Relaxed structures: LaTiGe

Films of LaTiGe with (100) faces were cut to different thicknesses. Each has the bulk's composition, and bare surfaces. The in-plane lattice was held at the bulk's, and all atoms relaxed.

The (100) surface of LaTiGe (P4/nmm), 4.1 Å film, spin-polarized, relaxed in PBEsol:
6
Lattice="4.1176 0 0 0 7.8907 0 0 0 15.0588" pbc="T T F"
La 0 5.038 6.301
Ti 2.059 0.249 6.638
Ge 0 1.882 6.885
Ge 2.059 6.009 8.174
Ti 0 7.641 8.421
La 2.059 2.852 8.758

The (100) surface of LaTiGe (P4/nmm), 6.2 Å film, spin-polarized, relaxed in PBEsol:
9
Lattice="4.1176 0 0 0 7.8907 0 0 0 17.1176" pbc="T T F"
La 0 5.226 6.425
Ge 0 1.642 6.55
Ti 2.059 0.081 6.673
La 2.059 2.801 8.559
Ge 2.059 6.032 8.559
Ti 0 7.771 8.559
Ti 2.059 0.081 10.444
Ge 0 1.642 10.568
La 0 5.226 10.693

The (100) surface of LaTiGe (P4/nmm), 8.2 Å film, spin-polarized, relaxed in PBEsol:
12
Lattice="4.1176 0 0 0 7.8907 0 0 0 19.1764" pbc="T T F"
La 0 5.418 6.343
Ge 0 1.991 6.742
Ti 2.059 0.431 6.761
Ge 2.059 6.207 8.352
Ti 0 0.064 8.643
La 2.059 2.942 8.777
La 0 4.949 10.4
Ti 2.059 7.826 10.533
Ge 0 1.684 10.825
Ge 2.059 5.9 12.434
Ti 0 7.459 12.416
La 2.059 2.473 12.833

The (100) surface of LaTiGe (P4/nmm), 10.3 Å film, spin-polarized, relaxed in PBEsol:
15
Lattice="4.1176 0 0 0 7.8907 0 0 0 21.2352" pbc="T T F"
La 0 5.338 6.404
Ge 0 1.657 6.611
Ti 2.059 0.131 6.743
Ge 2.059 6.061 8.5
La 2.059 2.789 8.559
Ti 0 7.792 8.688
Ge 0 1.705 10.618
La 0 5.029 10.618
Ti 2.059 7.793 10.618
Ti 0 7.792 12.547
La 2.059 2.789 12.676
Ge 2.059 6.061 12.735
Ti 2.059 0.131 14.492
Ge 0 1.657 14.625
La 0 5.338 14.831
